Relaxed structures: Sn

Biaxial strain was applied to pure Sn in the (111) plane. Positive strain is tensile. The atoms and the rest of the lattice relaxed, so that the only stress is the imposed one.

Sn (Fd-3m), relaxed in optB88-vdW (VASP):
{"group": "Fd-3m", "origin": 2, "cell": {"a": 6.638}, "sites": [["Sn", "8b", 0.125, 0.125, 0.625]]}

Sn (Fd-3m), relaxed in mBEEF (VASP):
{"group": "Fd-3m", "origin": 2, "cell": {"a": 6.556}, "sites": [["Sn", "8b", 0.125, 0.125, 0.625]]}

Sn (Fd-3m), -1% biaxial strain in the (111) plane, relaxed in r2SCAN (VASP):
{"group": "R-3m", "cell": {"a": 4.598, "c": 11.435}, "sites": [["Sn", "6c", 0, 0, 0.3758]]}

Sn (Fd-3m), -1% biaxial strain in the (111) plane, relaxed in PBEsol (Quantum ESPRESSO):
{"group": "R-3m", "cell": {"a": 4.579, "c": 11.412}, "sites": [["Sn", "6c", 0, 0, 0.3761]]}

Sn (Fd-3m), -1% biaxial strain in the (111) plane, relaxed in optB88-vdW (VASP):
{"group": "R-3m", "cell": {"a": 4.647, "c": 11.576}, "sites": [["Sn", "6c", 0, 0, 0.376]]}

Sn (Fd-3m), -1% biaxial strain in the (111) plane, relaxed in mBEEF (VASP):
{"group": "R-3m", "cell": {"a": 4.59, "c": 11.447}, "sites": [["Sn", "6c", 0, 0, 0.1239]]}

Sn (Fd-3m), +1% biaxial strain in the (111) plane, relaxed in r2SCAN (VASP):
{"group": "R-3m", "cell": {"a": 4.691, "c": 11.312}, "sites": [["Sn", "6c", 0, 0, 0.3741]]}

Sn (Fd-3m), +1% biaxial strain in the (111) plane, relaxed in PBEsol (Quantum ESPRESSO):
{"group": "R-3m", "cell": {"a": 4.672, "c": 11.256}, "sites": [["Sn", "6c", 0, 0, 0.374]]}

Sn (Fd-3m), +1% biaxial strain in the (111) plane, relaxed in optB88-vdW (VASP):
{"group": "R-3m", "cell": {"a": 4.741, "c": 11.428}, "sites": [["Sn", "6c", 0, 0, 0.3741]]}

Sn (Fd-3m), +1% biaxial strain in the (111) plane, relaxed in mBEEF (VASP):
{"group": "R-3m", "cell": {"a": 4.682, "c": 11.315}, "sites": [["Sn", "6c", 0, 0, 0.3742]]}

Sn (Fd-3m), +2% biaxial strain in the (111) plane, relaxed in r2SCAN (VASP):
{"group": "R-3m", "cell": {"a": 4.737, "c": 11.251}, "sites": [["Sn", "6c", 0, 0, 0.3733]]}

Sn (Fd-3m), +2% biaxial strain in the (111) plane, relaxed in PBEsol (Quantum ESPRESSO):
{"group": "R-3m", "cell": {"a": 4.718, "c": 11.19}, "sites": [["Sn", "6c", 0, 0, 0.3731]]}

Sn (Fd-3m), +2% biaxial strain in the (111) plane, relaxed in optB88-vdW (VASP):
{"group": "R-3m", "cell": {"a": 4.788, "c": 11.365}, "sites": [["Sn", "6c", 0, 0, 0.3732]]}

Sn (Fd-3m), +2% biaxial strain in the (111) plane, relaxed in mBEEF (VASP):
{"group": "R-3m", "cell": {"a": 4.729, "c": 11.285}, "sites": [["Sn", "6c", 0, 0, 0.3735]]}

Sn (Fd-3m), +2% biaxial strain in the (111) plane, other dimensions held, relaxed in r2SCAN (VASP):
{"group": "R-3m", "cell": {"a": 4.737, "c": 11.376}, "sites": [["Sn", "6c", 0, 0, 0.3739]]}

Sn (Fd-3m), +2% biaxial strain in the (111) plane, other dimensions held, relaxed in PBEsol (Quantum ESPRESSO):
{"group": "R-3m", "cell": {"a": 4.718, "c": 11.33}, "sites": [["Sn", "6c", 0, 0, 0.3738]]}

Sn (Fd-3m), +2% biaxial strain in the (111) plane, other dimensions held, relaxed in optB88-vdW (VASP):
{"group": "R-3m", "cell": {"a": 4.788, "c": 11.498}, "sites": [["Sn", "6c", 0, 0, 0.3739]]}

Sn (Fd-3m), +2% biaxial strain in the (111) plane, other dimensions held, relaxed in mBEEF (VASP):
{"group": "R-3m", "cell": {"a": 4.729, "c": 11.356}, "sites": [["Sn", "6c", 0, 0, 0.3738]]}
